Cubic Sc4P3N from first principles

Sc4P3N was modelled from ScN (Fm-3m) by replacing 75% of the N by P in an ordered pattern.

Method
r2SCAN: meta-GGA DFT (our DFT code), gave the structure
HSE06: hybrid DFT (our DFT code), relaxed for itself
PBEsol: plane-wave DFT (our DFT code), relaxed for itself
RPA@r2SCAN: random-phase approximation (VASP), at the r2SCAN geometry

Computing times, on virtual CPUs of a shared Intel Xeon server
Method | k-points | One run
r2SCAN (our DFT code) | 8×8×8 | 48 s on 1 CPU
r2SCAN (VASP) | 8×8×8 | not given
PBEsol (our DFT code) | 8×8×8 | 33 s on 1 CPU
HSE06 (our DFT code) | 8×8×8 | 1.7 min on 8 CPUs
HISS (our DFT code) | 8×8×8 | 75 s on 8 CPUs
RPA@r2SCAN (VASP) | n/a | not given
One run is the wall time to compute the 8-atom cell from scratch, at fixed geometry with those k-points, plus any analysis of its bands, orbitals and charges, which differs between methods. The RPA's time for a cell covers about twenty starts of its program, on the primitive cell and several k-meshes, which count as one run.

A machine-learned potential finds that this structure, once disturbed, distorts and gains at least 92 meV per atom. The formation energy's elemental references include orthorhombic P. The RPA's numerical error is about 5 meV per atom in a crystal with a clear gap and 15 in one without, or at times three times that, so it doesn't resolve smaller differences.

Structure
The crystal is cubic (Pm-3m). Its primitive cell in extended XYZ format, in Å:
8
Lattice="0 5.1511 0 0 0 5.1511 5.1511 0 0" pbc="T T T"
P 2.576 2.576 2.576
P 0 2.576 0
P 0 0 2.576
N 2.576 0 0
Sc 0 0 0
Sc 2.576 0 2.576
Sc 2.576 2.576 0
Sc 0 2.576 2.576

Properties
Property | r2SCAN | HSE06 | PBEsol | RPA@r2SCAN
Formation energy (eV/atom) | −1.549 | −1.513 | −1.419 | −1.454
Volume per atom (Å³) | 17.08 | 16.97 | 16.48 | n/a
Bulk modulus (GPa) | n/a | 115 | 115 | n/a
Shear modulus (GPa) | n/a | 84 | 78 | n/a
Debye temperature from elasticity (K) | n/a | 625 | 602 | n/a

It has no band gap in r2SCAN. It has none in HSE06 or HISS either.

Stability
At 0 K, r2SCAN finds it unstable, with imaginary vibration at the zone centre (down to 255i cm⁻¹).